Relaxed structures: PtPdSi2

Biaxial strain was applied to PtPdSi2 in the (001) plane. Positive strain is tensile. Indices refer to the conventional cell of the ordered crystal (Pmn21). The atoms and the rest of the lattice relaxed, so that the only stress is the imposed one.

PtPdSi2 (Pmn21), -1.6% biaxial strain in the (001) plane, relaxed in LDA (VASP):
{"group": "Pmn2_1", "cell": {"a": 3.471, "b": 5.453, "c": 6.055}, "sites": [["Pd", "2a", 0, 0.2541, 0.6907], ["Pt", "2a", 0, 0.753, 0.8097], ["Si", "2a", 0, 0.4253, 0.0771], ["Si", "2a", 0, 0.9302, 0.4224]]}

PtPdSi2 (Pmn21), -0.8% biaxial strain in the (001) plane, relaxed in LDA (VASP):
{"group": "Pmn2_1", "cell": {"a": 3.499, "b": 5.497, "c": 6.005}, "sites": [["Pd", "2a", 0, 0.2536, 0.6911], ["Pt", "2a", 0, 0.7525, 0.8093], ["Si", "2a", 0, 0.426, 0.0788], ["Si", "2a", 0, 0.931, 0.4208]]}

PtPdSi2 (Pmn21), +0.8% biaxial strain in the (001) plane, relaxed in LDA (VASP):
{"group": "Pmn2_1", "cell": {"a": 3.555, "b": 5.586, "c": 5.909}, "sites": [["Pd", "2a", 0, 0.2524, 0.6917], ["Pt", "2a", 0, 0.7511, 0.8085], ["Si", "2a", 0, 0.4272, 0.0821], ["Si", "2a", 0, 0.9325, 0.4177]]}

PtPdSi2 (Pmn21), +1.6% biaxial strain in the (001) plane, relaxed in LDA (VASP):
{"group": "Pmn2_1", "cell": {"a": 3.584, "b": 5.63, "c": 5.863}, "sites": [["Pd", "2a", 0, 0.2516, 0.692], ["Pt", "2a", 0, 0.7502, 0.8082], ["Si", "2a", 0, 0.4276, 0.0837], ["Si", "2a", 0, 0.9332, 0.4161]]}

PtPdSi2 (Pmn21), +1.6% biaxial strain in the (001) plane, other dimensions held, relaxed in LDA (VASP):
{"group": "Pmn2_1", "cell": {"a": 3.584, "b": 5.63, "c": 5.956}, "sites": [["Pd", "2a", 0, 0.2504, 0.6928], ["Pt", "2a", 0, 0.7489, 0.8074], ["Si", "2a", 0, 0.4283, 0.0822], ["Si", "2a", 0, 0.9345, 0.4176]]}
